Relaxed structures: NiS2

In NiS2, every Ni atom was replaced by Pd or Pt. Each began in the structure of NiS2, and the atoms and the lattice relaxed within its symmetry.

NiS2 (P-3m1), relaxed in r2SCAN+D3(BJ) (VASP):
{"group": "P-3m1", "cell": {"a": 3.348, "c": 4.714}, "sites": [["Ni", "1a", 0, 0, 0], ["S", "2d", "1/3", "2/3", 0.2443]]}

NiS2 (P-3m1), relaxed in LDA (GPAW) (doubtful: it relaxed to a cell whose proportions differ from the given one's by over 8%):
{"group": "P-3m1", "cell": {"a": 3.332, "c": 4.341}, "sites": [["Ni", "1a", 0, 0, 0], ["S", "2d", "1/3", "2/3", 0.2602]]}

NiS2 (P-3m1), relaxed in BEEF-vdW (VASP):
{"group": "P-3m1", "cell": {"a": 3.397, "c": 5.008}, "sites": [["Ni", "1a", 0, 0, 0], ["S", "2d", "1/3", "2/3", 0.2326]]}

NiS2 (P-3m1), relaxed in vdW-DF-cx (SIESTA):
{"group": "P-3m1", "cell": {"a": 3.362, "c": 4.536}, "sites": [["Ni", "1a", 0, 0, 0], ["S", "2d", "1/3", "2/3", 0.2566]]}

PdS2 (P-3m1), relaxed in LDA (GPAW):
{"group": "P-3m1", "cell": {"a": 3.541, "c": 4.405}, "sites": [["Pd", "1a", 0, 0, 0], ["S", "2d", "1/3", "2/3", 0.274]]}

PdS2 (P-3m1), relaxed in vdW-DF-cx (SIESTA):
{"group": "P-3m1", "cell": {"a": 3.573, "c": 4.507}, "sites": [["Pd", "1a", 0, 0, 0], ["S", "2d", "1/3", "2/3", 0.2761]]}

PtS2 (P-3m1), relaxed in vdW-DF-cx (SIESTA):
{"group": "P-3m1", "cell": {"a": 3.574, "c": 4.745}, "sites": [["Pt", "1a", 0, 0, 0], ["S", "2d", "1/3", "2/3", 0.2598]]}

PtS2 (P-3m1), held on the lattice of NiS2, relaxed in r2SCAN+D3(BJ) (VASP):
{"group": "P-3m1", "cell": {"a": 3.348, "c": 4.714}, "sites": [["Pt", "1a", 0, 0, 0], ["S", "2d", "1/3", "2/3", 0.2767]]}

PtS2 (P-3m1), held on the lattice of NiS2, relaxed in rev-vdW-DF2 (VASP):
{"group": "P-3m1", "cell": {"a": 3.382, "c": 4.575}, "sites": [["Pt", "1a", 0, 0, 0], ["S", "2d", "1/3", "2/3", 0.2847]]}

PtS2 (P-3m1), held on the lattice of NiS2, relaxed in LDA (GPAW) (doubtful: it relaxed to a cell whose proportions differ from the given one's by over 8%):
{"group": "P-3m1", "cell": {"a": 3.332, "c": 4.34}, "sites": [["Pt", "1a", 0, 0, 0], ["S", "2d", "1/3", "2/3", 0.2968]]}

PtS2 (P-3m1), held on the lattice of NiS2, relaxed in BEEF-vdW (VASP):
{"group": "P-3m1", "cell": {"a": 3.396, "c": 5.008}, "sites": [["Pt", "1a", 0, 0, 0], ["S", "2d", "1/3", "2/3", 0.2629]]}

PtS2 (P-3m1), held on the lattice of NiS2, relaxed in vdW-DF-cx (SIESTA):
{"group": "P-3m1", "cell": {"a": 3.362, "c": 4.536}, "sites": [["Pt", "1a", 0, 0, 0], ["S", "2d", "1/3", "2/3", 0.2919]]}
